Crystal record: Hg2Mg3Te5 (R3m)

This crystal was derived from Hg2Zn3Te5 (R3m; itself made from ZnTe by substitution) by replacing Zn by Mg.

Method
The geometry is from HSE06 (VASP, 450 eV cutoff) under symmetry constraints. Values from r2SCAN (VASP), the machine-learned potential PET-MAD-S 1.6 and PBEsol (VASP) follow a separate relaxation.

Computing times, on virtual CPUs of a shared Intel Xeon server
Method | k-points | One run
HSE06 (VASP) | 3×3×3 | 3.9 min on 6 CPUs
PBEsol (VASP) | 7×7×7 | 4.2 min on 1 CPU
r2SCAN (VASP) | 7×7×7 | 4.1 min on 6 CPUs
PET-MAD-S 1.6 | n/a | under 1 s on 1 CPU
One run is the wall time to compute the 10-atom cell from scratch, at fixed geometry with those k-points, plus any analysis of its bands, orbitals and charges, which differs between methods. Semilocal runs correct the energies, forces and stresses of HSE06 (VASP) for a coarse k-mesh, and a single run's time leaves them out.

Spin-orbit coupling is left out of the properties listed below, though the crystal holds Hg and Te. The HSE06 k-mesh is coarse, which can put its gap about 0.1 eV off.

Structure
The crystal is trigonal, R3m (No. 160, hexagonal axes), with a = 4.609 Å, c = 56.035 Å. Its sites are Mg 3a (0, 0, 0.2995), 3a (0, 0, 0.4993), 3a (0, 0, 0.1000); Te 3a (0, 0, 0.9508), 3a (0, 0, 0.5493), 3a (0, 0, 0.1501), 3a (0, 0, 0.7511), 3a (0, 0, 0.3496); Hg 3a (0, 0, 0.9000), 3a (0, 0, 0.7003). Mg has 4 Te at 2.80 to 2.81 Å; Hg has 4 Te at 2.83 to 2.84 Å.

Properties
Band gap (eV): HSE06 gives 1.21, r2SCAN gives 0.79, PBEsol gives 0.41
Formation energy (eV/atom): HSE06 gives −0.725, r2SCAN gives −0.704, PET-MAD-S 1.6 gives −0.734, PBEsol gives −0.542
Volume per atom (Å³): HSE06 gives 34.36, r2SCAN gives 34.44, PET-MAD-S 1.6 gives 34.46, PBEsol gives 33.87
Bulk modulus (GPa): PET-MAD-S 1.6 gives 37
Harmonic-mean electron mass (m_e): r2SCAN gives 0.083, PBEsol gives 0.049
Harmonic-mean hole mass (m_e): r2SCAN gives 0.19, PBEsol gives 0.13

In HSE06 the gap is direct; the valence edge is mainly Te p; the conduction edge is mainly Hg s and Te s.

Stability
At 0 K, PET-MAD-S 1.6 finds no imaginary vibration in a supercell of 40 atoms.